Crystal record: K4SSe (P4/mmm)

The starting structure is a calculated one from the Open Quantum Materials Database.

We optimised the atoms and lattice with plane-wave r2SCAN in VASP, keeping the symmetry. We then ran G0W0@PBEsol (VASP) on the result.

Computing times, on virtual CPUs of a shared AMD EPYC server
Method | k-points | One run
r2SCAN (VASP) | 5×5×3 | 79 s on 1 CPU
LAK (VASP) | 5×5×3 | 2.3 min on 1 CPU
MS-B86bl (VASP) | 5×5×3 | 65 s on 1 CPU
DD-RSH-CAM (VASP) | 3×3×2 | 2.8 min on 1 CPU
HSE06 (VASP) | 3×3×2 | 3.3 min on 1 CPU
G0W0@PBEsol (VASP) | 3×3×2 | 3.8 min on 8 CPUs
evGW@r2SCAN (VASP) | 2×2×2 | 7.4 min on 8 CPUs
One run is the wall time to compute the 6-atom cell from scratch, at fixed geometry with those k-points, plus any analysis of its bands, orbitals and charges, which differs between methods. One run of DD-RSH-CAM (VASP) leaves out the run for its permittivity. Semilocal runs correct the energies, forces and stresses of HSE06 (VASP) for a coarse k-mesh, and a single run's time leaves them out.

The G0W0@PBEsol gap is rough, as its basis and k-mesh aren't fully converged. The formation energy's elemental references include the S8 molecule. For the thermal conductivity, force constants were fitted to randomly displaced supercells, with k-meshes of their own, for the phonons' Boltzmann equation with three-phonon, four-phonon and isotope scattering. The crystal is perfect, ordered and at its 0 K volume, and conduction and scattering by electrons are left out. With r2SCAN or PBEsol, half of about 90 measured crystals came within a fifth and nine in ten within a factor of 2, not counting the softest and most anharmonic, for which no value is given. Heat that tunnels between modes is added, by Wigner's formula. Where no program gave Born charges under r2SCAN, PBEsol's were used, which in eleven tests changed a value by up to 4%. A random alloy can conduct several times less than an ordered one, and tens of times less if its masses differ widely. A learned potential lacks long-range dipole forces, and is typically 10 to 25% from DFT.

The crystal is tetragonal (P4/mmm). Its primitive cell in JSON:
{"lattice_angstrom": [[5.3335, 0.0, 0.0], [0.0, 5.3335, 0.0], [0.0, 0.0, 7.555]], "species": ["S", "K", "K", "K", "K", "Se"], "fractional": [[0.5, 0.5, 0.5], [0.0, 0.5, 0.2569], [0.0, 0.5, 0.7431], [0.5, 0.0, 0.2569], [0.5, 0.0, 0.7431], [0.0, 0.0, 0.0]]}

Property | r2SCAN | G0W0@PBEsol
Band gap (eV) | 2.62 | 3.70
Formation energy (eV/atom) | −1.277 | n/a
Volume per atom (Å³) | 35.82 | n/a
Mean lattice thermal conductivity at 300 K (W/(m K)) | 2.66 | n/a

In r2SCAN the gap is direct; the valence edge is mainly Se p and S p. In Quantum ESPRESSO, PBEsol gives a mean lattice thermal conductivity at 300 K of 2.42 W/(m K) (while in VASP it gives 2.24 W/(m K)). evGW@r2SCAN tends to overestimate gaps. The self-consistent evGW@r2SCAN in the program VASP gives a band gap of 4.68 eV. The machine-learned potential PET-OMat-S disagrees on the mean lattice thermal conductivity at 300 K, giving 1.79 W/(m K). PBEsol+D3(BJ) in the program GPAW disagrees on the volume per atom, giving 32.54 Å³.

At 0 K, r2SCAN finds no imaginary vibration at the zone centre.